Relaxed structures: Pb7Se4Te3

In Pb7Se4Te3, one Se atom in 12 (site 2 of 4) was replaced by P, Cl or I. All runs used one cell of 42 atoms, in which the atoms and the lattice relaxed.

Pb7Se4Te3 (Cm), relaxed in PBEsol:
{"group": "Cm", "cell": {"a": 7.644, "b": 4.419, "c": 25.375, "beta": 95.84}, "sites": [["Pb", "2a", 0.0018, 0, 0.005], ["Pb", "2a", 0.0723, 0.5, 0.7167], ["Pb", "2a", 0.143, 0, 0.429], ["Pb", "2a", 0.2134, 0.5, 0.1403], ["Pb", "2a", 0.2904, 0, 0.87], ["Pb", "2a", 0.3543, 0.5, 0.5635], ["Pb", "2a", 0.4249, 0, 0.2754], ["Se", "2a", 0.0693, 0, 0.2083], ["Se", "2a", 0.1459, 0.5, 0.937], ["Se", "2a", 0.3576, 0, 0.0726], ["Se", "2a", 0.4987, 0, 0.4964], ["Te", "2a", 0.2133, 0, 0.6402], ["Te", "2a", 0.284, 0.5, 0.3524], ["Te", "2a", 0.4313, 0.5, 0.7931]]}

P substituting for Se (site 2 of 4) in Pb7Se4Te3 (Cm), 1 in 12, relaxed in PBEsol:
42
Lattice="-6.5587 3.7864 -0.0023 6.5772 3.8183 0.0011 2.1797 -1.2583 -25.3555" pbc="T T T"
Pb -4.377 2.529 -25.236
Pb -0.002 2.539 -25.235
Pb 4.379 2.547 -25.234
Se -2.191 1.266 -23.509
Se 2.184 1.278 -23.507
Se 0.007 5.072 -23.509
Pb -2.183 3.799 -21.772
Pb 2.195 3.812 -21.768
Pb 6.572 3.819 -21.767
Se -4.377 2.534 -20.057
Se 0.004 2.536 -20.056
Se 4.374 2.545 -20.055
Pb 2.19 1.274 -18.27
Pb 0.013 5.074 -18.329
Pb 4.388 5.078 -18.329
Te -2.16 3.786 -16.391
Te 2.194 3.835 -16.394
Te 6.551 3.809 -16.393
Pb 0.103 2.479 -14.398
Pb 4.281 2.486 -14.391
Pb -4.373 2.643 -14.394
Se -2.188 1.27 -12.767
P 2.189 1.275 -12.766
Se 0.005 5.067 -12.767
Pb 0.101 0.065 -11.154
Pb 2.193 3.688 -11.155
Pb -2.286 3.858 -11.15
Te -0.022 2.551 -9.147
Te 4.403 2.56 -9.142
Te 2.201 6.32 -9.143
Pb 2.189 1.275 -7.289
Pb 0.01 5.076 -7.223
Pb 4.384 5.079 -7.222
Te 0.008 0.008 -5.265
Te -2.191 3.803 -5.266
Te 2.196 3.797 -5.265
Pb 0 2.539 -3.333
Pb 4.389 2.55 -3.335
Pb 2.203 6.337 -3.336
Se -2.187 1.263 -1.603
Se 2.193 1.272 -1.603
Se 0.012 5.07 -1.603

Cl substituting for Se (site 2 of 4) in Pb7Se4Te3 (Cm), 1 in 12, relaxed in PBEsol:
42
Lattice="-6.645 3.8621 0.0247 6.6154 3.8108 -0.028 2.3157 -1.2765 -25.2572" pbc="T T T"
Pb 0.089 2.565 -25.119
Pb 4.509 2.551 -25.136
Pb 2.282 6.392 -25.13
Se -2.121 1.297 -23.408
Se 2.299 1.281 -23.424
Se 0.074 5.127 -23.419
Pb 6.701 3.819 -21.757
Pb 2.282 3.837 -21.739
Pb -2.139 3.855 -21.72
Se 4.484 2.548 -20.005
Se -4.353 2.588 -19.969
Se 0.07 2.565 -19.985
Pb 2.277 1.279 -18.38
Pb -2.142 1.296 -18.318
Pb 0.054 5.124 -18.329
Te 2.258 3.825 -16.35
Te 0.071 0.011 -16.337
Te -2.171 3.857 -16.332
Pb -0.035 2.612 -14.471
Pb 4.545 2.59 -14.493
Pb 2.244 6.298 -14.484
Cl 2.255 1.276 -12.728
Se 0.03 5.123 -12.72
Se 4.452 5.102 -12.737
Pb -2.097 3.802 -10.961
Pb 6.581 3.773 -10.992
Pb 2.238 3.93 -10.975
Te 4.437 2.54 -9.123
Te -4.393 2.592 -9.085
Te 0.039 2.558 -9.102
Pb -2.185 1.289 -7.119
Pb 2.237 1.274 -7.077
Pb 0.01 5.12 -7.124
Te 6.635 3.812 -5.258
Te -2.196 3.845 -5.225
Te 2.22 3.835 -5.242
Pb 4.42 2.537 -3.27
Pb 0.004 2.554 -3.253
Pb 2.196 6.386 -3.264
Se -2.206 1.288 -1.586
Se 2.215 1.271 -1.604
Se -0.011 5.117 -1.596

I substituting for Se (site 2 of 4) in Pb7Se4Te3 (Cm), 1 in 12, relaxed in PBEsol:
42
Lattice="-6.6684 3.8697 0.0256 6.642 3.824 -0.0255 2.3207 -1.2902 -25.3494" pbc="T T T"
Pb 0.092 2.561 -25.21
Pb 4.524 2.551 -25.226
Pb 2.29 6.402 -25.218
Se 2.304 1.275 -23.527
Se 0.073 5.13 -23.516
Se 4.509 5.11 -23.533
Pb 0.087 0.001 -21.834
Pb 2.292 3.84 -21.842
Pb -2.145 3.854 -21.825
Se 0.051 2.574 -20.1
Se 4.517 2.554 -20.12
Se 2.274 6.388 -20.11
Pb 2.288 1.276 -18.541
Pb -2.148 1.29 -18.418
Pb 0.058 5.133 -18.426
Te 0.132 0.04 -16.471
Te 2.267 3.759 -16.481
Te -2.238 3.894 -16.468
Pb 4.659 2.649 -14.626
Pb -0.125 2.667 -14.608
Pb 2.256 6.202 -14.618
I 2.263 1.275 -12.772
Se 0.03 5.129 -12.764
Se 4.467 5.113 -12.781
Pb 6.51 3.725 -10.944
Pb -2.014 3.754 -10.914
Pb 2.246 4.044 -10.929
Te 0.096 2.524 -9.057
Te 4.39 2.508 -9.08
Te -4.411 2.663 -9.043
Pb 0.01 5.132 -7.118
Pb 4.446 5.111 -7.135
Pb 2.242 1.275 -7
Te -2.189 3.841 -5.199
Te 6.644 3.814 -5.232
Te 2.225 3.862 -5.216
Pb 4.43 2.542 -3.255
Pb -4.434 2.587 -3.221
Pb 0.009 2.559 -3.236
Se 2.221 1.273 -1.59
Se -0.011 5.131 -1.589
Se 4.426 5.111 -1.606
